Relaxed structures: WMnNiAl

Shear strain was applied to WMnNiAl between [001] and [110]. The strain is the decrease of the right angle between them, in hundredths of a radian. Only the atoms relaxed in the strained cells.

WMnNiAl (F-43m), relaxed in rev-vdW-DF2 (VASP):
{"group": "F-43m", "cell": {"a": 5.878}, "sites": [["Al", "4b", 0, 0, 0.5], ["Mn", "4c", 0.25, 0.25, 0.25], ["Ni", "4d", 0.25, 0.25, 0.75], ["W", "4a", 0, 0, 0]]}

WMnNiAl (F-43m), relaxed in rMS-RPBEl (VASP):
{"group": "F-43m", "cell": {"a": 5.87}, "sites": [["Al", "4b", 0, 0, 0.5], ["Mn", "4d", 0.25, 0.25, 0.75], ["Ni", "4c", 0.25, 0.25, 0.25], ["W", "4a", 0, 0, 0]]}

WMnNiAl (F-43m), relaxed in r2SCAN+SOC (our DFT code):
{"group": "F-43m", "cell": {"a": 5.861}, "sites": [["Al", "4b", 0, 0, 0.5], ["Mn", "4c", 0.25, 0.25, 0.25], ["Ni", "4d", 0.25, 0.25, 0.75], ["W", "4a", 0, 0, 0]]}

WMnNiAl (F-43m), relaxed in vdW-DF-C09 (SIESTA):
{"group": "F-43m", "cell": {"a": 5.866}, "sites": [["Al", "4b", 0, 0, 0.5], ["Mn", "4c", 0.25, 0.25, 0.25], ["Ni", "4d", 0.25, 0.25, 0.75], ["W", "4a", 0, 0, 0]]}

WMnNiAl (F-43m), +1.5% shear strain between [001] and [110], relaxed in r2SCAN (our DFT code):
{"group": "Cm", "cell": {"a": 7.129, "b": 4.145, "c": 4.145, "beta": 124.69}, "sites": [["Al", "2a", 0, 0.5, 0.5006], ["Mn", "2a", 0.25, 0.5, 0.2498], ["Ni", "2a", 0.25, 0, 0.7483], ["W", "2a", 0, 0, 0.0013]]}

WMnNiAl (F-43m), +1.5% shear strain between [001] and [110], relaxed in PBEsol (our DFT code):
{"group": "Cm", "cell": {"a": 7.108, "b": 4.133, "c": 4.133, "beta": 124.69}, "sites": [["Al", "2a", 0, 0.5, 0.5005], ["Mn", "2a", 0.25, 0.5, 0.2496], ["Ni", "2a", 0.25, 0, 0.7484], ["W", "2a", 0, 0, 0.0015]]}

WMnNiAl (F-43m), +1.5% shear strain between [001] and [110], relaxed in rMS-RPBEl (VASP):
{"group": "Cm", "cell": {"a": 7.139, "b": 4.151, "c": 4.151, "beta": 124.69}, "sites": [["Al", "2a", 0.5, 0, 0.5006], ["Mn", "2a", 0.25, 0.5, 0.2498], ["Ni", "2a", 0.2501, 0, 0.7483], ["W", "2a", 0.5, 0.5, 0.0013]]}

WMnNiAl (F-43m), +1.5% shear strain between [001] and [110], relaxed in HSE06 (our DFT code):
{"group": "Cm", "cell": {"a": 7.117, "b": 4.138, "c": 4.138, "beta": 124.69}, "sites": [["Al", "2a", 0.5, 0, 0.4991], ["Mn", "2a", 0.25, 0, 0.7498], ["Ni", "2a", 0.2501, 0.5, 0.2526], ["W", "2a", 0.4999, 0.5, 0.9986]]}

WMnNiAl (F-43m), +1.5% shear strain between [001] and [110], relaxed in vdW-DF-C09 (SIESTA):
{"group": "Cm", "cell": {"a": 7.134, "b": 4.148, "c": 4.148, "beta": 124.69}, "sites": [["Al", "2a", 0.5, 0, 0.5005], ["Mn", "2a", 0.2501, 0.5, 0.2498], ["Ni", "2a", 0.2499, 0, 0.7481], ["W", "2a", 0, 0, 0.0015]]}

WMnNiAl (F-43m), +3% shear strain between [001] and [110], relaxed in r2SCAN (our DFT code):
{"group": "Cm", "cell": {"a": 7.078, "b": 4.145, "c": 4.146, "beta": 124.11}, "sites": [["Al", "2a", 0.0001, 0.5, 0.5013], ["Mn", "2a", 0.2499, 0.5, 0.2496], ["Ni", "2a", 0.2498, 0, 0.7465], ["W", "2a", 0.0001, 0, 0.0027]]}

WMnNiAl (F-43m), +3% shear strain between [001] and [110], relaxed in PBEsol (our DFT code):
{"group": "Cm", "cell": {"a": 7.058, "b": 4.133, "c": 4.134, "beta": 124.11}, "sites": [["Al", "2a", 0.0001, 0.5, 0.5011], ["Mn", "2a", 0.2499, 0.5, 0.2492], ["Ni", "2a", 0.2499, 0, 0.7468], ["W", "2a", 0.0001, 0, 0.0029]]}

WMnNiAl (F-43m), +3% shear strain between [001] and [110], relaxed in rMS-RPBEl (VASP):
{"group": "Cm", "cell": {"a": 7.088, "b": 4.151, "c": 4.151, "beta": 124.11}, "sites": [["Al", "2a", 0.0001, 0.5, 0.5013], ["Mn", "2a", 0.2497, 0.5, 0.2493], ["Ni", "2a", 0.2501, 0, 0.7468], ["W", "2a", 0.0001, 0, 0.0026]]}

WMnNiAl (F-43m), +3% shear strain between [001] and [110], relaxed in HSE06 (our DFT code):
{"group": "Cm", "cell": {"a": 7.066, "b": 4.138, "c": 4.139, "beta": 124.11}, "sites": [["Al", "2a", 0.4998, 0, 0.4981], ["Mn", "2a", 0.2501, 0, 0.7496], ["Ni", "2a", 0.2503, 0.5, 0.2553], ["W", "2a", 0.4997, 0.5, 0.997]]}

WMnNiAl (F-43m), +3% shear strain between [001] and [110], relaxed in vdW-DF-C09 (SIESTA):
{"group": "Cm", "cell": {"a": 7.083, "b": 4.148, "c": 4.148, "beta": 124.11}, "sites": [["Al", "2a", 0.0001, 0.5, 0.5012], ["Mn", "2a", 0.2501, 0.5, 0.2499], ["Ni", "2a", 0.2498, 0, 0.7462], ["W", "2a", 0, 0, 0.0027]]}

WMnNiAl (F-43m), +4.5% shear strain between [001] and [110], relaxed in r2SCAN (our DFT code):
{"group": "Cm", "cell": {"a": 7.028, "b": 4.145, "c": 4.146, "beta": 123.54}, "sites": [["Al", "2a", 0.0003, 0.5, 0.5021], ["Mn", "2a", 0.2498, 0.5, 0.2493], ["Ni", "2a", 0.2496, 0, 0.7446], ["W", "2a", 0.0003, 0, 0.004]]}

WMnNiAl (F-43m), +4.5% shear strain between [001] and [110], relaxed in PBEsol (our DFT code):
{"group": "Cm", "cell": {"a": 7.007, "b": 4.133, "c": 4.134, "beta": 123.54}, "sites": [["Al", "2a", 0.0003, 0.5, 0.5017], ["Mn", "2a", 0.2499, 0.5, 0.2489], ["Ni", "2a", 0.2497, 0, 0.745], ["W", "2a", 0.0002, 0, 0.0044]]}

WMnNiAl (F-43m), +4.5% shear strain between [001] and [110], relaxed in rev-vdW-DF2 (VASP):
{"group": "Cm", "cell": {"a": 7.046, "b": 4.156, "c": 4.157, "beta": 123.54}, "sites": [["Al", "2a", 0.0003, 0.5, 0.5019], ["Mn", "2a", 0.2498, 0.5, 0.2492], ["Ni", "2a", 0.2497, 0, 0.7444], ["W", "2a", 0.0002, 0, 0.0045]]}

WMnNiAl (F-43m), +4.5% shear strain between [001] and [110], relaxed in rMS-RPBEl (VASP):
{"group": "Cm", "cell": {"a": 7.037, "b": 4.151, "c": 4.152, "beta": 123.54}, "sites": [["Al", "2a", 0.0002, 0.5, 0.5019], ["Mn", "2a", 0.2497, 0.5, 0.2493], ["Ni", "2a", 0.2498, 0, 0.7448], ["W", "2a", 0.0002, 0, 0.0039]]}

WMnNiAl (F-43m), +4.5% shear strain between [001] and [110], relaxed in r2SCAN+SOC (our DFT code):
{"group": "Cm", "cell": {"a": 7.026, "b": 4.144, "c": 4.146, "beta": 123.54}, "sites": [["Al", "2a", 0.0003, 0.5, 0.5021], ["Mn", "2a", 0.2498, 0.5, 0.2493], ["Ni", "2a", 0.2496, 0, 0.7446], ["W", "2a", 0.0002, 0, 0.0039]]}

WMnNiAl (F-43m), +4.5% shear strain between [001] and [110], relaxed in HSE06 (our DFT code):
{"group": "Cm", "cell": {"a": 7.016, "b": 4.138, "c": 4.139, "beta": 123.54}, "sites": [["Al", "2a", 0.4995, 0, 0.4969], ["Mn", "2a", 0.2502, 0, 0.7495], ["Ni", "2a", 0.2508, 0.5, 0.2583], ["W", "2a", 0.4994, 0.5, 0.9953]]}

WMnNiAl (F-43m), +4.5% shear strain between [001] and [110], relaxed in vdW-DF-C09 (SIESTA):
{"group": "Cm", "cell": {"a": 7.032, "b": 4.148, "c": 4.149, "beta": 123.54}, "sites": [["Al", "2a", 0.0002, 0.5, 0.5016], ["Mn", "2a", 0.2501, 0.5, 0.2499], ["Ni", "2a", 0.2495, 0, 0.7445], ["W", "2a", 0.0002, 0, 0.004]]}
